Crystal record: Ta3Co3Ge2Si (P-6)

This crystal was derived from Ti3Co3Ge2Si (P-6; itself made from TiCoGe by substitution) by replacing Ti by Ta.

Method
The geometry is from PBEsol (VASP, 500 eV cutoff) under symmetry constraints. Values from the machine-learned potential MACE-MPA-0 follow a separate relaxation.

Computing times, on virtual CPUs of a shared server
Method | k-points | One run
PBEsol (VASP) | 6×6×9 | 2.9 min on 2 CPUs
MACE-MPA-0 | n/a | under 1 s on 1 CPU
One run is the wall time to compute the 9-atom cell from scratch, at fixed geometry with those k-points, plus any analysis of its bands, orbitals and charges, which differs between methods.

The density of states is a broadened average over interpolated bands, and can be 20% or more from the value at the Fermi level itself. The properties listed below are for a state with no moment on Co.

Structure
{"space_group": "P-6 (No. 174)", "abc_angstrom": [6.196, 6.196, 3.657], "angles": [90, 90, 120], "sites": [["Si", "1a", 0, 0, 0], ["Ta", "3k", 0.2432, 0.3274, 0.5], ["Co", "3j", 0.4095, 0.0853, 0], ["Ge", "1c", 0.3333, 0.6667, 0], ["Ge", "1f", 0.6667, 0.3333, 0.5]]}

Properties
Method | Formation energy (eV/atom) | Volume per atom (Å³) | Bulk modulus (GPa) | Density of states at E_F (states/eV per atom)
PBEsol | −0.498 | 13.51 | n/a | 0.72
MACE-MPA-0 | −0.439 | 13.81 | 216 | n/a

It has no band gap in PBEsol, and the states at the Fermi level are mainly Co d and Ta d.

Stability
At 0 K, MACE-MPA-0 finds no imaginary vibration in a supercell of 72 atoms.